Relaxed structures: RuAl

In RuAl, a fraction x of the Ru atoms was replaced by Ni. Every composition used one cell of 6 atoms with 3 of these sites, and the atoms and the lattice relaxed.

RuAl (R-3m), relaxed in PBE (VASP):
{"group": "R-3m", "cell": {"a": 4.248, "c": 5.198}, "sites": [["Al", "3a", 0, 0, 0], ["Ru", "3b", 0, 0, 0.5]]}

NiRu2Al3 (P-3m1), relaxed in PBE (VASP):
{"group": "P-3m1", "cell": {"a": 4.2, "c": 5.119}, "sites": [["Al", "1a", 0, 0, 0], ["Al", "2d", "1/3", "2/3", 0.6687], ["Ni", "1b", 0, 0, 0.5], ["Ru", "2d", "1/3", "2/3", 0.1742]]}

NiAl (R-3m), relaxed in PBE (VASP):
{"group": "R-3m", "cell": {"a": 4.091, "c": 5.007}, "sites": [["Al", "3a", 0, 0, 0], ["Ni", "3b", 0, 0, 0.5]]}
